Mn3Fe9CoNi2 (Cm)

This crystal was modelled from MnFe3Ni (R3m; itself made from Fe by substitution) by replacing 33.3% of the Ni by Co in an ordered pattern.

Method
We optimised the atoms and lattice with plane-wave PBEsol, keeping the symmetry. We then ran the hybrid HSEsol on the result. For comparison we relaxed it with the machine-learned potential MACE-MPA-0.

Computing times, on virtual CPUs of a shared AMD EPYC server
Method | k-points | One run
PBEsol | 10×10×4 | 2.1 min on 12 CPUs
r2SCAN | 10×10×4 | 2.3 min on 6 CPUs
HSEsol | 10×10×4 | 11 min on 16 CPUs
MACE-MPA-0 | n/a | under 1 s on 1 CPU
One run is the wall time to compute the 15-atom cell from scratch, at fixed geometry with those k-points, plus any analysis of its bands, orbitals and charges, which differs between methods.

The formation energy's elemental references include antiferromagnetic fcc Mn. HSEsol tends to make a metal's bands too wide and its moments too large, so a GGA is often nearer to measurement. HSEsol is HSE06's screened hybrid on PBEsol in place of PBE. The spins were started parallel, and another order may lie lower.

Properties
Property | Method and value
Formation energy (eV/atom) | MACE-MPA-0 gives 0.086
Spin moment per atom (μB) | HSEsol gives 2.58
Volume per atom (Å³) | MACE-MPA-0 gives 11.13
Bulk modulus (GPa) | MACE-MPA-0 gives 97

The force field MEAM disagrees on the bulk modulus, giving 170 GPa. The hybrid HSE06 in a DFT program has no result, as its electronic state failed the program's own checks.

Stability
At 0 K, MACE-MPA-0 finds no imaginary vibration in a supercell of 60 atoms. In PBEsol it is unstable against its elements.

Structure
data_Mn3Fe9CoNi2
_symmetry_space_group_name_H-M 'Cm'
_symmetry_Int_Tables_number 8
_cell_length_a 4.2
_cell_length_b 7.274
_cell_length_c 10.09
_cell_angle_alpha 90
_cell_angle_beta 97.99
_cell_angle_gamma 90
loop_
_atom_site_label
_atom_site_fract_x
_atom_site_fract_y
_atom_site_fract_z
Mn1 0.5333 0 0.5951
Mn2 0.0309 0.1658 0.5951
Fe1 0.3352 0.334 0.0032
Fe2 0.333 0 0.0032
Fe3 0.233 0.1665 0.1995
Fe4 0.7335 0 0.1998
Fe5 0.1345 0.3336 0.4026
Fe6 0.1336 0 0.4025
Co1 0.9333 0 0.7997
Ni1 0.4331 0.1667 0.7994